Ga7AlSb2PAs5 (Pm)

This crystal was derived from Ga7AlP3As5 (Pm; itself made from GaAs by substitution) by replacing 66.7% of the P by Sb in an ordered pattern.

PBEsol: plane-wave DFT (VASP), gave the structure
HSE06@PBE: hybrid DFT (GPAW), at the PBEsol geometry
PET-MAD-S 1.6: machine-learned potential, relaxed for itself

Computing times, on virtual CPUs of a shared server
Method | k-points | One run
PBEsol (VASP) | 4×7×2 | not given
r2SCAN (GPAW) | 4×7×2 | 8.8 min on 4 CPUs
HSE06@PBE (GPAW) | 2×4×1 | 83 s on 4 CPUs
PET-MAD-S 1.6 | n/a | under 1 s on 1 CPU
One run is the wall time to compute the 16-atom cell from scratch, at fixed geometry with those k-points, plus any analysis of its bands, orbitals and charges, which differs between methods.

The formation energy's elemental references include orthorhombic P.

The crystal is monoclinic (Pm). Its primitive cell in fractional coordinates:
a, b, c = 7.046, 4.067, 13.482 Å; α, β, γ = 90°, 100.04°, 90°
Al 0.7461 0.5 0.7391
Sb 0.8108 0 0.4353
Sb 0.811 0.5 0.9378
P 0.5559 0.5 0.1859
Ga 0.0172 0 0.006
Ga 0.7379 0 0.2375
Ga 0.4862 0 0.5016
Ga 0.2512 0 0.7543
Ga 0.4891 0.5 0.0077
Ga 0.2552 0.5 0.2498
Ga 0.018 0.5 0.504
As 0.0663 0 0.1895
As 0.5556 0 0.6857
As 0.3161 0 0.9406
As 0.3146 0.5 0.4358
As 0.0688 0.5 0.6893

Property | Method and value
Band gap (eV) | PBEsol gives 0.04, HSE06@PBE gives 0.75
Formation energy (eV/atom) | PBEsol gives −0.258, PET-MAD-S 1.6 gives −0.391
Volume per atom (Å³) | PBEsol gives 23.78, PET-MAD-S 1.6 gives 23.93
Bulk modulus (GPa) | PET-MAD-S 1.6 gives 62

The PBEsol gap is so narrow that the bands may be crossed or inverted.

At 0 K, PET-MAD-S 1.6 finds no imaginary vibration in a supercell of 32 atoms. Its PBEsol energy of mixing from Ga7AlP3As5 and Ga7AlSb3As5 in the Pm structure is +13 meV/atom.